Relaxed structures: Fe9PtPdNi

Biaxial strain was applied to Fe9PtPdNi in the (100) plane. Positive strain is tensile. Indices refer to the conventional cell of the ordered crystal (Amm2). The atoms and the rest of the lattice relaxed, so that the only stress is the imposed one.

Fe9PtPdNi (Amm2), -1.5% biaxial strain in the (100) plane, spin-polarized, relaxed in PBEsol (VASP):
{"group": "Amm2", "cell": {"a": 3.721, "b": 5.046, "c": 15.146}, "sites": [["Fe", "2a", 0, 0, 0.1722], ["Fe", "2a", 0, 0, 0.4943], ["Fe", "2a", 0, 0, 0.8334], ["Fe", "4e", 0.5, 0.2434, 0.254], ["Fe", "4e", 0.5, 0.2441, 0.4132], ["Fe", "4e", 0.5, 0.2488, 0.0829], ["Ni", "2a", 0, 0, 0.334], ["Pd", "2a", 0, 0, 0.9999], ["Pt", "2a", 0, 0, 0.6661]]}

Fe9PtPdNi (Amm2), -3% biaxial strain in the (100) plane, spin-polarized, relaxed in PBEsol (VASP):
{"group": "Amm2", "cell": {"a": 3.804, "b": 4.969, "c": 14.915}, "sites": [["Fe", "2a", 0, 0, 0.173], ["Fe", "2a", 0, 0, 0.4933], ["Fe", "2a", 0, 0, 0.8333], ["Fe", "4e", 0.5, 0.2445, 0.2535], ["Fe", "4e", 0.5, 0.2454, 0.4136], ["Fe", "4e", 0.5, 0.2484, 0.0831], ["Ni", "2a", 0, 0, 0.334], ["Pd", "2a", 0, 0, 0.0007], ["Pt", "2a", 0, 0, 0.6651]]}

Fe9PtPdNi (Amm2), -4.5% biaxial strain in the (100) plane, spin-polarized, relaxed in PBEsol (VASP):
{"group": "Amm2", "cell": {"a": 3.879, "b": 4.893, "c": 14.685}, "sites": [["Fe", "2a", 0, 0, 0.1739], ["Fe", "2a", 0, 0, 0.4923], ["Fe", "2a", 0, 0, 0.8334], ["Fe", "4e", 0.5, 0.2457, 0.253], ["Fe", "4e", 0.5, 0.2465, 0.4141], ["Fe", "4e", 0.5, 0.2484, 0.0832], ["Ni", "2a", 0, 0, 0.3339], ["Pd", "2a", 0, 0, 0.0016], ["Pt", "2a", 0, 0, 0.6642]]}

Fe9PtPdNi (Amm2), -4.5% biaxial strain in the (100) plane, other dimensions held, spin-polarized, relaxed in PBEsol (VASP):
{"group": "Amm2", "cell": {"a": 3.633, "b": 4.893, "c": 14.685}, "sites": [["Fe", "2a", 0, 0, 0.1726], ["Fe", "2a", 0, 0, 0.4942], ["Fe", "2a", 0, 0, 0.8336], ["Fe", "4e", 0.5, 0.2425, 0.2529], ["Fe", "4e", 0.5, 0.2435, 0.4135], ["Fe", "4e", 0.5, 0.2492, 0.0833], ["Ni", "2a", 0, 0, 0.3335], ["Pd", "2a", 0, 0, 0.0009], ["Pt", "2a", 0, 0, 0.6658]]}
